BaPdRuGe2 (I-4m2)

BaPdRuGe2 was modelled from CaPdRuGe2 (I-4m2) by replacing Ca by Ba.

Structure relaxed by PBEsol in the program VASP. Relaxed separately: the machine-learned potential MACE-MPA-0 and r2SCAN (VASP).

Computing times, on virtual CPUs of a shared Intel Xeon server
Method | k-points | One run
PBEsol (VASP) | 9×9×9 | 98 s on 2 CPUs
r2SCAN (VASP) | 9×9×9 | 2.8 min on 2 CPUs
OFR2 (VASP) | 9×9×9 | 3.8 min on 1 CPU
MACE-MPA-0 | n/a | under 1 s on 1 CPU
One run is the wall time to compute the 5-atom cell from scratch, at fixed geometry with those k-points, plus any analysis of its bands, orbitals and charges, which differs between methods.

The density of states is a broadened average over interpolated bands, and can be 20% or more from the value at the Fermi level itself.

{"space_group": "I-4m2 (No. 119)", "abc_angstrom": [4.178, 4.178, 11.884], "angles": [90, 90, 90], "sites": [["Ba", "2a", 0, 0, 0], ["Ge", "4e", 0, 0, 0.358], ["Ru", "2d", 0.5, 0, 0.25], ["Pd", "2c", 0, 0.5, 0.25]]}

At 0 K, MACE-MPA-0 finds no imaginary vibration in a supercell of 40 atoms.

Formation energy (eV/atom): PBEsol gives −0.591, MACE-MPA-0 gives −0.563, r2SCAN gives −0.636
Volume per atom (Å³): PBEsol gives 20.75, MACE-MPA-0 gives 22.22, r2SCAN gives 21.74
Bulk modulus (GPa): MACE-MPA-0 gives 65
Density of states at E_F (states/eV per atom): PBEsol gives 0.34, r2SCAN gives 0.29

It has no band gap in PBEsol.